Tetragonal Ba3O2Te from first principles

This crystal was derived from Ba3O2S (I4/mmm; itself made from BaO by substitution) by replacing S by Te.

Method
Structure relaxed by PBEsol in the program VASP. Also run on that structure: the hybrid HSE06@PBE (GPAW) and TASK (GPAW). Relaxed separately: the machine-learned potential SevenNet-0.

Computing times, on virtual CPUs of a shared server
Method | k-points | One run
PBEsol (VASP) | 6×6×6 | not given
TASK (GPAW) | 6×6×6 | 16 min on 2 CPUs
HSE06@PBE (GPAW) | 3×3×3 | 5.4 min on 2 CPUs
SevenNet-0 | n/a | under 1 s on 1 CPU
One run is the wall time to compute the 6-atom cell from scratch, at fixed geometry with those k-points, plus any analysis of its bands, orbitals and charges, which differs between methods.

A machine-learned potential finds that this structure, once disturbed, distorts and gains at least 257 meV per atom. Spin-orbit coupling is left out of the properties listed below, though the crystal holds Te.

Structure
{"space_group": "I4/mmm (No. 139)", "abc_angstrom": [4.492, 4.492, 18.102], "angles": [90, 90, 90], "sites": [["O", "4e", 0, 0, 0.1789], ["Te", "2b", 0, 0, 0.5], ["Ba", "4e", 0, 0, 0.3151], ["Ba", "2a", 0, 0, 0]]}

Stability
At 0 K, PBEsol finds it unstable, with imaginary vibration at the zone centre (down to 142i cm⁻¹).

Properties
Property | Method and value
Band gap (eV) | PBEsol gives 1.22, HSE06@PBE gives 2.09, TASK gives 2.45
Formation energy (eV/atom) | PBEsol gives −1.909, SevenNet-0 gives −2.025
Volume per atom (Å³) | PBEsol gives 30.43, SevenNet-0 gives 32.46
Harmonic-mean electron mass (m_e) | PBEsol gives 0.298
Harmonic-mean hole mass (m_e) | PBEsol gives 0.30
Highest TO phonon at Γ (cm⁻¹) | PBEsol gives 331, SevenNet-0 gives 353

In PBEsol the gap is nearly direct; the valence edge is mainly Te p; the conduction edge is mainly Ba d.